Computed properties of Cd8Ge (I4/mmm)

Cd8Ge was modelled from Au8Ge (I4/mmm) by replacing Au by Cd.

The geometry is from r2SCAN (500 eV cutoff) under symmetry constraints. Values from the hybrid HSE06, PBEsol and r2SCAN+rVV10+SOC follow a separate relaxation.

Computing times, on virtual CPUs of a shared AMD EPYC server
Method | k-points | One run
r2SCAN | 8×8×8 | 1.8 min on 1 CPU
PBEsol | 8×8×8 | 57 s on 1 CPU
r2SCAN+rVV10+SOC | 8×8×8 | 65 s on 4 CPUs
HSE06 | 8×8×8 | 52 s on 16 CPUs
One run is the wall time to compute the 9-atom cell from scratch, at fixed geometry with those k-points, plus any analysis of its bands, orbitals and charges, which differs between methods.

r2SCAN: This metal's shear constants change too much with the k-mesh or smearing to give. HSE06 tends to make a metal's bands too wide and its moments too large, so a GGA is often nearer to measurement. The density of states is a broadened average over interpolated bands, and can be 20% or more from the value at the Fermi level itself.

The crystal is tetragonal (I4/mmm). Its primitive cell in POSCAR format:
Cd8Ge
1.0
-4.6619 4.6619 2.2257
4.6619 -4.6619 2.2257
4.6619 4.6619 -2.2257
Ge Cd
1 8
Direct
0 0 0
0.3335 0.3335 0.6671
0.6665 0.6665 0.3329
0.3335 0.6665 0
0.6665 0.3335 0
0 0.3329 0.3329
0 0.6671 0.6671
0.3329 0 0.3329
0.6671 0 0.6671

Property | Method and value
Formation energy (eV/atom) | r2SCAN gives 0.083, HSE06 gives 0.059, PBEsol gives 0.053, r2SCAN+rVV10+SOC gives 0.079
Volume per atom (Å³) | r2SCAN gives 21.50, HSE06 gives 22.00, PBEsol gives 20.78, r2SCAN+rVV10+SOC gives 20.96
Bulk modulus (GPa) | r2SCAN gives 58, PBEsol gives 63
Density of states at E_F (states/eV per atom) | r2SCAN gives 0.27, HSE06 gives 0.25, PBEsol gives 0.28, r2SCAN+rVV10+SOC gives 0.27
Highest phonon at Γ (cm⁻¹) | PBEsol gives 112

It has no band gap in r2SCAN, and the states at the Fermi level are mainly Cd p and Cd s. It has none in HSE06 either.

At 0 K, the machine-learned potential PET-MAD-S 1.6 finds a vibration that is very soft or unstable. In r2SCAN it is unstable against its elements.